Nb2Ti4Ta3 (P-3m1)

This crystal was built from Nb2W4Mo3 (P-3m1) by replacing W by Ti, then replacing Mo by Ta.

Method
PBEsol: plane-wave DFT (GPAW), gave the structure
SevenNet-l3i5: machine-learned potential, relaxed for itself

Computing times, on virtual CPUs of a shared AMD EPYC server
Method | k-points | One run
PBEsol (GPAW) | 8×8×4 | 4.5 min on 8 CPUs
r2SCAN (VASP) | 8×8×4 | not given
MS-PBEl (VASP) | 8×8×4 | not given
SevenNet-l3i5 | n/a | under 1 s on 1 CPU
One run is the wall time to compute the 9-atom cell from scratch, at fixed geometry with those k-points, plus any analysis of its bands, orbitals and charges, which differs between methods.

The density of states is a broadened average over interpolated bands, and can be 20% or more from the value at the Fermi level itself.

Structure
The crystal is trigonal, P-3m1 (No. 164), with a = 4.588 Å, c = 8.395 Å. Its sites are Nb 2d (1/3, 2/3, 0.210); Ta 1a (0, 0, 0), 2d (2/3, 1/3, 0.457); Ti 2c (0, 0, 0.334), 2d (2/3, 1/3, 0.117).

Stability
At 0 K, SevenNet-l3i5 finds no imaginary vibration in a supercell of 72 atoms. In PBEsol it is unstable against its elements.

Properties
Property | PBEsol | SevenNet-l3i5
Formation energy (eV/atom) | 0.074 | 0.040
Volume per atom (Å³) | 17.00 | 17.69
Bulk modulus (GPa) | n/a | 144
Density of states at E_F (states/eV per atom) | 1.83 | n/a

It has no band gap in PBEsol, and the states at the Fermi level are mainly Ti d and Ta d.